Relaxed structures: YAlO3

Hydrostatic pressure was applied to YAlO3. The atoms and the lattice relaxed at each pressure.

YAlO3 (Pm-3m), at 5 GPa, relaxed in PBEsol (Quantum ESPRESSO):
{"group": "Pm-3m", "cell": {"a": 3.645}, "sites": [["Al", "1a", 0, 0, 0], ["O", "3d", 0, 0, 0.5], ["Y", "1b", 0.5, 0.5, 0.5]]}

YAlO3 (Pm-3m), at 10 GPa, relaxed in PBEsol (Quantum ESPRESSO):
{"group": "Pm-3m", "cell": {"a": 3.62}, "sites": [["Al", "1a", 0, 0, 0], ["O", "3d", 0, 0, 0.5], ["Y", "1b", 0.5, 0.5, 0.5]]}

YAlO3 (Pm-3m), at 15 GPa, relaxed in PBEsol (Quantum ESPRESSO):
{"group": "Pm-3m", "cell": {"a": 3.597}, "sites": [["Al", "1a", 0, 0, 0], ["O", "3d", 0, 0, 0.5], ["Y", "1b", 0.5, 0.5, 0.5]]}

YAlO3 (Pm-3m), at 20 GPa, relaxed in PBEsol (Quantum ESPRESSO):
{"group": "Pm-3m", "cell": {"a": 3.576}, "sites": [["Al", "1a", 0, 0, 0], ["O", "3d", 0, 0, 0.5], ["Y", "1b", 0.5, 0.5, 0.5]]}
